Relaxed structures: TaCo

In TaCo, a fraction x of the Ta atoms was replaced by Nb. Every composition used one cell of 16 atoms with 8 of these sites, and the atoms and the lattice relaxed.

TaCo (P21/m), relaxed in PBEsol:
{"group": "P2_1/m", "cell": {"a": 3.016, "b": 3.916, "c": 4.944, "beta": 107.73}, "sites": [["Co", "2e", 0.4112, 0.75, 0.8223], ["Ta", "2e", 0.1414, 0.75, 0.2834]]}

Ta5Nb3Co8 (Cm), relaxed in PBEsol:
{"group": "Cm", "cell": {"a": 9.889, "b": 7.825, "c": 6.537, "beta": 118.32}, "sites": [["Co", "2a", 0.0665, 0.5, 0.7058], ["Co", "2a", 0.0677, 0, 0.7079], ["Co", "2a", 0.3154, 0.5, 0.2041], ["Co", "2a", 0.3163, 0, 0.2051], ["Co", "4b", 0.1838, 0.2501, 0.295], ["Co", "4b", 0.4331, 0.2499, 0.7936], ["Nb", "2a", 0.0189, 0.5, 0.0702], ["Nb", "4b", 0.4811, 0.2512, 0.4295], ["Ta", "2a", 0.019, 0, 0.07], ["Ta", "2a", 0.2682, 0.5, 0.5718], ["Ta", "2a", 0.2686, 0, 0.5709], ["Ta", "4b", 0.2317, 0.25, 0.929]]}

Ta3Nb5Co8 (Cm), relaxed in PBEsol:
{"group": "Cm", "cell": {"a": 9.89, "b": 7.82, "c": 6.54, "beta": 118.27}, "sites": [["Co", "2a", 0.0666, 0, 0.7065], ["Co", "2a", 0.0675, 0.5, 0.7074], ["Co", "2a", 0.3152, 0.5, 0.2036], ["Co", "2a", 0.3163, 0, 0.2057], ["Co", "4b", 0.184, 0.2501, 0.295], ["Co", "4b", 0.4333, 0.2501, 0.7934], ["Nb", "2a", 0.0187, 0, 0.0705], ["Nb", "2a", 0.0192, 0.5, 0.0697], ["Nb", "2a", 0.2684, 0.5, 0.5716], ["Nb", "4b", 0.481, 0.25, 0.4295], ["Ta", "2a", 0.2684, 0, 0.5713], ["Ta", "4b", 0.2315, 0.2489, 0.929]]}

TaNb3Co4 (Pm), relaxed in r2SCAN:
{"group": "Pm", "cell": {"a": 4.988, "b": 3.927, "c": 6.065, "beta": 107.66}, "sites": [["Co", "1a", 0.1775, 0, 0.7943], ["Co", "1a", 0.1776, 0, 0.2944], ["Co", "1b", 0.8217, 0.5, 0.7073], ["Co", "1b", 0.8221, 0.5, 0.2038], ["Nb", "1a", 0.7182, 0, 0.4295], ["Nb", "1b", 0.2816, 0.5, 0.0697], ["Nb", "1b", 0.2837, 0.5, 0.5713], ["Ta", "1a", 0.7175, 0, 0.9298]]}

TaNb3Co4 (Pm), relaxed in PBEsol:
{"group": "Pm", "cell": {"a": 4.945, "b": 3.908, "c": 6.053, "beta": 107.81}, "sites": [["Co", "1a", 0.1765, 0, 0.7939], ["Co", "1a", 0.1768, 0, 0.2944], ["Co", "1b", 0.8228, 0.5, 0.7069], ["Co", "1b", 0.8233, 0.5, 0.2047], ["Nb", "1a", 0.7172, 0, 0.4291], ["Nb", "1b", 0.2825, 0.5, 0.0701], ["Nb", "1b", 0.2845, 0.5, 0.5716], ["Ta", "1a", 0.7165, 0, 0.9293]]}

NbCo (P21/m), relaxed in r2SCAN:
{"group": "P2_1/m", "cell": {"a": 3.039, "b": 3.922, "c": 4.993, "beta": 107.68}, "sites": [["Co", "2e", 0.4113, 0.75, 0.8224], ["Nb", "2e", 0.1408, 0.75, 0.2822]]}

NbCo (P21/m), relaxed in PBEsol:
{"group": "P2_1/m", "cell": {"a": 3.03, "b": 3.905, "c": 4.947, "beta": 107.83}, "sites": [["Co", "2e", 0.4119, 0.75, 0.8235], ["Nb", "2e", 0.1418, 0.75, 0.2833]]}
